Relaxed structures: ScBiO3

In ScBiO3, a fraction x of the Sc atoms was replaced by Al. Every composition used one cell of 10 atoms with 2 of these sites, and the atoms and the lattice relaxed.

ScBiO3 (C2/m), relaxed in r2SCAN+D3(BJ) (our DFT code):
{"group": "C2/m", "cell": {"a": 11.001, "b": 3.959, "c": 6.525, "beta": 97.0}, "sites": [["Bi", "4i", 0.1234, 0, 0.3529], ["O", "4i", 0.0521, 0.5, 0.199], ["O", "4i", 0.1649, 0, 0.0093], ["O", "4i", 0.1833, 0.5, 0.6199], ["Sc", "4i", 0.1343, 0.5, 0.9186]]}

ScBiO3 (C2/m), relaxed in LDA (CP2K):
{"group": "C2/m", "cell": {"a": 11.013, "b": 3.897, "c": 6.447, "beta": 96.15}, "sites": [["Bi", "4i", 0.1227, 0, 0.3619], ["O", "4i", 0.0479, 0.5, 0.1985], ["O", "4i", 0.1675, 0, 0.0116], ["O", "4i", 0.1815, 0.5, 0.6168], ["Sc", "4i", 0.1349, 0.5, 0.9216]]}

ScAlBi2O6 (Cm), unstable to distortion according to a learned potential, relaxed in PBEsol (our DFT code):
{"group": "Cm", "cell": {"a": 10.35, "b": 3.93, "c": 6.492, "beta": 97.96}, "sites": [["Al", "2a", 0.1351, 0.5, 0.9177], ["Bi", "2a", 0.1186, 0, 0.348], ["Bi", "2a", 0.3815, 0.5, 0.6581], ["O", "2a", 0.0718, 0.5, 0.1836], ["O", "2a", 0.1542, 0, 0.9763], ["O", "2a", 0.1752, 0.5, 0.6406], ["O", "2a", 0.3242, 0, 0.3829], ["O", "2a", 0.3254, 0.5, 0.0008], ["O", "2a", 0.4541, 0, 0.8137], ["Sc", "2a", 0.36, 0, 0.0783]]}

ScAlBi2O6 (Cm), unstable to distortion according to a learned potential, relaxed in r2SCAN+D3(BJ) (our DFT code):
{"group": "Cm", "cell": {"a": 10.222, "b": 3.947, "c": 6.521, "beta": 98.65}, "sites": [["Al", "2a", 0.1353, 0.5, 0.917], ["Bi", "2a", 0.1169, 0, 0.3449], ["Bi", "2a", 0.3829, 0.5, 0.6617], ["O", "2a", 0.0759, 0.5, 0.1829], ["O", "2a", 0.152, 0, 0.9723], ["O", "2a", 0.175, 0.5, 0.643], ["O", "2a", 0.3232, 0, 0.3815], ["O", "2a", 0.3267, 0.5, 0.003], ["O", "2a", 0.4523, 0, 0.8146], ["Sc", "2a", 0.3598, 0, 0.0791]]}

ScAlBi2O6 (Cm), unstable to distortion according to a learned potential, relaxed in LDA (CP2K):
{"group": "Cm", "cell": {"a": 10.194, "b": 3.894, "c": 6.486, "beta": 98.58}, "sites": [["Al", "2a", 0.1357, 0.5, 0.9176], ["Bi", "2a", 0.1166, 0, 0.3571], ["Bi", "2a", 0.3846, 0.5, 0.6578], ["O", "2a", 0.0745, 0.5, 0.1828], ["O", "2a", 0.1533, 0, 0.964], ["O", "2a", 0.1734, 0.5, 0.6378], ["O", "2a", 0.325, 0.5, 0.0035], ["O", "2a", 0.3254, 0, 0.3835], ["O", "2a", 0.4532, 0, 0.8171], ["Sc", "2a", 0.3583, 0, 0.0787]]}

AlBiO3 (C2/m), relaxed in r2SCAN (our DFT code):
{"group": "C2/m", "cell": {"a": 9.666, "b": 3.876, "c": 6.581, "beta": 99.08}, "sites": [["Al", "4i", 0.1402, 0.5, 0.9251], ["Bi", "4i", 0.1117, 0, 0.334], ["O", "4i", 0.0621, 0.5, 0.1731], ["O", "4i", 0.1613, 0, 0.9735], ["O", "4i", 0.1708, 0.5, 0.6506]]}

AlBiO3 (C2/m), relaxed in r2SCAN+D3(BJ) (our DFT code):
{"group": "C2/m", "cell": {"a": 9.605, "b": 3.862, "c": 6.548, "beta": 99.46}, "sites": [["Al", "4i", 0.1403, 0.5, 0.9249], ["Bi", "4i", 0.1109, 0, 0.3365], ["O", "4i", 0.063, 0.5, 0.1738], ["O", "4i", 0.1606, 0, 0.9711], ["O", "4i", 0.1701, 0.5, 0.6485]]}

AlBiO3 (C2/m), relaxed in LDA (CP2K):
{"group": "C2/m", "cell": {"a": 9.593, "b": 3.833, "c": 6.499, "beta": 99.56}, "sites": [["Al", "4i", 0.1405, 0.5, 0.9248], ["Bi", "4i", 0.1104, 0, 0.3426], ["O", "4i", 0.0622, 0.5, 0.1733], ["O", "4i", 0.1617, 0, 0.9682], ["O", "4i", 0.1683, 0.5, 0.6443]]}
